Y2Ga5InN8 (Cmmm)

Y2Ga5InN8 was derived from Y2Sc5InN8 (Cmmm; itself made from YSc3N4 by substitution) by replacing Sc by Ga.

Method
Structure relaxed by PBEsol in the program VASP. Relaxed separately: the machine-learned potential PET-OMat-S.

Computing times, on virtual CPUs of a shared server
Method | k-points | One run
PBEsol (VASP) | 6×6×5 | 2.7 min on 4 CPUs
PET-OMat-S | n/a | under 1 s on 1 CPU
One run is the wall time to compute the 16-atom cell from scratch, at fixed geometry with those k-points, plus any analysis of its bands, orbitals and charges, which differs between methods.

A machine-learned potential finds that this structure, once disturbed, distorts and gains at least 133 meV per atom. The density of states is a broadened average over interpolated bands, and can be 20% or more from the value at the Fermi level itself. The orbitals' densities at the program's own Fermi level add up to more than the PBEsol density of states. Two such values in three are over 10% too low, and some by half.

Structure
The crystal is orthorhombic (Cmmm). Its primitive cell in extended XYZ format, in Å:
16
Lattice="-4.3182 0 3.2442 4.3182 0 3.2442 0 6.4944 0" pbc="T T T"
N 0 4.932 4.816
N -2 0 3.244
N 0 1.562 4.816
N 2 0 3.244
N 0 1.562 1.672
N 2.233 3.247 3.244
N 0 4.932 1.672
N -2.233 3.247 3.244
Ga -2.159 4.905 1.622
Ga 0 0 3.244
Ga -2.159 1.589 1.622
Ga 2.159 1.589 1.622
Ga 2.159 4.905 1.622
Y 0 0 0
Y 0 3.247 3.244
In 0 3.247 0

Properties
Property | Method and value
Formation energy (eV/atom) | PBEsol gives −0.420, PET-OMat-S gives −0.309
Volume per atom (Å³) | PBEsol gives 11.37, PET-OMat-S gives 11.78
Density of states within 0.4 eV of E_F (states/eV per atom) | PBEsol gives 0.08

It has no band gap in PBEsol, and the states at the Fermi level are mainly N p and Ga s.

Stability
At 0 K, PET-OMat-S finds it unstable, with imaginary vibration at the zone centre (down to 269i cm⁻¹).